Relaxed structures: SrGa2

One point defect at a time was put into SrGa2: Ga vacancy; Sr vacancy. The perfect cell has 24 atoms. Its lattice was held, and the atoms relaxed.

SrGa2 (P6/mmm), relaxed in r2SCAN (VASP):
{"group": "P6/mmm", "cell": {"a": 4.308, "c": 4.79}, "sites": [["Ga", "2d", "1/3", "2/3", 0.5], ["Sr", "1a", 0, 0, 0]]}

A neutral Ga vacancy in SrGa2 (P6/mmm), 24-atom cell, relaxed in r2SCAN (VASP):
{"group": "P-6m2", "cell": {"a": 8.615, "c": 9.579}, "sites": [["Ga", "1b", 0, 0, 0.5], ["Ga", "1e", "2/3", "1/3", 0], ["Ga", "1f", "2/3", "1/3", 0.5], ["Ga", "3j", 0.1721, 0.3443, 0], ["Ga", "3j", 0.5013, 0.0027, 0], ["Ga", "3k", 0.1662, 0.3324, 0.5], ["Ga", "3k", 0.5007, 0.0014, 0.5], ["Sr", "2h", "1/3", "2/3", 0.2545], ["Sr", "6n", 0.332, 0.166, 0.2449]]}

A neutral Ga vacancy in SrGa2 (P6/mmm), 24-atom cell, relaxed in PBEsol (GPAW):
{"group": "P-6m2", "cell": {"a": 8.63, "c": 9.421}, "sites": [["Ga", "1b", 0, 0, 0.5], ["Ga", "1e", "2/3", "1/3", 0], ["Ga", "1f", "2/3", "1/3", 0.5], ["Ga", "3j", 0.1697, 0.3394, 0], ["Ga", "3j", 0.501, 0.002, 0], ["Ga", "3k", 0.1664, 0.3327, 0.5], ["Ga", "3k", 0.5006, 0.0012, 0.5], ["Sr", "2h", "1/3", "2/3", 0.2535], ["Sr", "6n", 0.3326, 0.1663, 0.2456]]}

A neutral Sr vacancy in SrGa2 (P6/mmm), 24-atom cell, relaxed in r2SCAN (VASP):
{"group": "P6/mmm", "cell": {"a": 8.615, "c": 9.579}, "sites": [["Ga", "4h", "1/3", "2/3", 0.2499], ["Ga", "12o", 0.166, 0.3321, 0.2498], ["Sr", "1b", 0, 0, 0.5], ["Sr", "3f", 0, 0.5, 0], ["Sr", "3g", 0, 0.5, 0.5]]}

A neutral Sr vacancy in SrGa2 (P6/mmm), 24-atom cell, relaxed in PBEsol (GPAW):
{"group": "P6/mmm", "cell": {"a": 8.63, "c": 9.421}, "sites": [["Ga", "4h", "1/3", "2/3", 0.2488], ["Ga", "12o", 0.1661, 0.3322, 0.2492], ["Sr", "1b", 0, 0, 0.5], ["Sr", "3f", 0, 0.5, 0], ["Sr", "3g", 0, 0.5, 0.5]]}
